Relaxed structures: TiTaAl6

In strained TiTaAl6, one Al atom in 24 (site 3 of 3) was replaced by Cd or Sn. All runs used one cell of 32 atoms, in which the atoms and the lattice normal to the strained plane relaxed.

TiTaAl6 (Cmmm), under +1.5% of biaxial strain in the (001) plane ({110} on the underlying tetragonal axes), relaxed in PBE (CP2K):
{"group": "Cmmm", "cell": {"a": 5.435, "b": 8.615, "c": 5.438}, "sites": [["Al", "2b", 0, 0.5, 0], ["Al", "2d", 0, 0, 0.5], ["Al", "8m", 0.25, 0.25, 0.251], ["Ta", "2a", 0, 0, 0], ["Ti", "2c", 0, 0.5, 0.5]]}

Cd substituting for Al (site 3 of 3) in TiTaAl6 (Cmmm), under +1.5% of biaxial strain in the (001) plane ({110} on the underlying tetragonal axes), 1 in 24, relaxed in LDA (VASP):
{"group": "Fmmm", "cell": {"a": 10.761, "b": 10.87, "c": 17.23}, "sites": [["Al", "4b", 0, 0, 0.5], ["Al", "8c", 0, 0.25, 0.25], ["Al", "8d", 0.25, 0, 0.25], ["Al", "8e", 0.25, 0.25, 0], ["Al", "32p", 0.1243, 0.1248, 0.3745], ["Al", "32p", 0.1256, 0.1257, 0.1254], ["Cd", "4a", 0, 0, 0], ["Ta", "8f", 0.25, 0.25, 0.25], ["Ta", "8g", 0.2431, 0, 0.5], ["Ti", "8h", 0, 0.2436, 0.5], ["Ti", "8i", 0, 0, 0.2492]]}

Cd substituting for Al (site 3 of 3) in TiTaAl6 (Cmmm), under +1.5% of biaxial strain in the (001) plane ({110} on the underlying tetragonal axes), 1 in 24, relaxed in PBE (CP2K):
{"group": "Fmmm", "cell": {"a": 10.87, "b": 10.959, "c": 17.23}, "sites": [["Al", "4a", 0, 0, 0], ["Al", "8c", 0, 0.25, 0.25], ["Al", "8d", 0.25, 0, 0.25], ["Al", "8e", 0.25, 0.25, 0], ["Al", "32p", 0.1247, 0.1242, 0.1256], ["Al", "32p", 0.1259, 0.1261, 0.3744], ["Cd", "4b", 0, 0, 0.5], ["Ta", "8f", 0.25, 0.25, 0.25], ["Ta", "8h", 0, 0.2426, 0], ["Ti", "8g", 0.2431, 0, 0], ["Ti", "8i", 0, 0, 0.2509]]}

Sn substituting for Al (site 3 of 3) in TiTaAl6 (Cmmm), under +1.5% of biaxial strain in the (001) plane ({110} on the underlying tetragonal axes), 1 in 24, relaxed in LDA (VASP):
{"group": "Fmmm", "cell": {"a": 10.757, "b": 10.87, "c": 17.23}, "sites": [["Al", "4b", 0, 0, 0.5], ["Al", "8c", 0, 0.25, 0.25], ["Al", "8d", 0.25, 0, 0.25], ["Al", "8e", 0.25, 0.25, 0], ["Al", "32p", 0.1238, 0.1244, 0.3747], ["Al", "32p", 0.1262, 0.1266, 0.1277], ["Sn", "4a", 0, 0, 0], ["Ta", "8f", 0.25, 0.25, 0.25], ["Ta", "8g", 0.2465, 0, 0.5], ["Ti", "8h", 0, 0.2479, 0.5], ["Ti", "8i", 0, 0, 0.2499]]}

Sn substituting for Al (site 3 of 3) in TiTaAl6 (Cmmm), under +1.5% of biaxial strain in the (001) plane ({110} on the underlying tetragonal axes), 1 in 24, relaxed in PBE (CP2K):
{"group": "Fmmm", "cell": {"a": 10.87, "b": 10.962, "c": 17.23}, "sites": [["Al", "4a", 0, 0, 0], ["Al", "8c", 0, 0.25, 0.25], ["Al", "8d", 0.25, 0, 0.25], ["Al", "8e", 0.25, 0.25, 0], ["Al", "32p", 0.1244, 0.1236, 0.1253], ["Al", "32p", 0.1268, 0.1268, 0.3721], ["Sn", "4b", 0, 0, 0.5], ["Ta", "8f", 0.25, 0.25, 0.25], ["Ta", "8h", 0, 0.2458, 0], ["Ti", "8g", 0.2471, 0, 0], ["Ti", "8i", 0, 0, 0.2502]]}
